Relaxed structures: Mn3Co2

The outermost plane of Co on both faces of a (001) film of Mn3Co2 was replaced by Fe, Ni or Ir. The film has 15 atoms in its cell. They relaxed, at the in-plane lattice that an earlier step gave it.

A (001) film of Mn3Co2, about 9 Å thick ({11-21} on the underlying hexagonal axes), spin-polarized, relaxed in PBEsol (doubtful):
15
Lattice="4.5893 0 0 -1.9682 3.7672 0 0 0 21.1613" pbc="T T F"
Co 1.15 1.472 6.577
Mn -1.436 2.847 6.843
Mn 2.799 0.033 7.563
Mn -0.191 1.506 8.308
Co 2.076 1.937 8.865
Co -0.862 3.578 9.391
Mn 3.36 0.181 10.02
Mn 0.425 1.865 10.581
Mn 2.751 2.261 11.141
Co 1.721 0.132 11.77
Co 4.011 0.55 12.296
Mn 1.07 2.165 12.854
Mn 3.193 2.636 13.598
Mn 2.649 0.186 14.319
Co 0.332 1.045 14.585

A (001) film of Mn3Co2, about 9 Å thick ({11-21} on the underlying hexagonal axes), with Fe for the outermost Co, spin-polarized, relaxed in PBEsol (doubtful):
15
Lattice="4.5893 0 0 -1.9682 3.7672 0 0 0 21.0118" pbc="T T F"
Fe 1.136 1.501 6.483
Mn -1.505 2.953 6.916
Mn 2.801 0.033 7.442
Mn -0.176 1.478 8.234
Co 2.098 1.895 8.791
Co -0.849 3.545 9.314
Mn 3.381 0.155 9.93
Mn 0.434 1.846 10.506
Mn 2.761 2.229 11.082
Co 1.74 0.102 11.698
Co 4.033 0.508 12.221
Mn 1.085 2.137 12.778
Mn 3.192 2.635 13.57
Mn 2.602 0.303 14.096
Fe 0.317 1.073 14.529

A (001) film of Mn3Co2, about 9 Å thick ({11-21} on the underlying hexagonal axes), with Ni for the outermost Co, spin-polarized, relaxed in PBEsol (doubtful):
15
Lattice="4.5893 0 0 -1.9682 3.7672 0 0 0 21.0118" pbc="T T F"
Ni 1.205 1.508 6.459
Mn -1.385 2.876 6.736
Mn 2.836 0.009 7.533
Mn -0.213 1.5 8.222
Co 2.063 1.954 8.766
Co -0.857 3.588 9.322
Mn 3.37 0.181 9.973
Mn 0.422 1.869 10.506
Mn 2.746 2.253 11.038
Co 1.711 0.134 11.69
Co 4.004 0.571 12.246
Mn 1.088 2.179 12.789
Mn 3.192 2.593 13.479
Mn 2.596 0.16 14.276
Ni 0.272 1.02 14.553

A (001) film of Mn3Co2, about 9 Å thick ({11-21} on the underlying hexagonal axes), with Ir for the outermost Co, spin-polarized, relaxed in PBEsol (doubtful):
15
Lattice="4.5893 0 0 -1.9682 3.7672 0 0 0 21.0118" pbc="T T F"
Ir 0.98 1.234 6.487
Mn 3.198 2.56 6.479
Mn 0.953 3.747 7.408
Mn -0.29 1.651 8.337
Co 2.022 2.014 8.732
Co -0.928 3.666 9.301
Mn 3.318 0.246 9.969
Mn 0.372 1.965 10.506
Mn 2.722 2.332 11.042
Co 1.686 0.237 11.711
Co 3.979 0.639 12.28
Mn 1.008 2.329 12.674
Mn 3.167 2.506 13.604
Ir 0.625 1.048 14.525
Mn 0.891 3.752 14.533
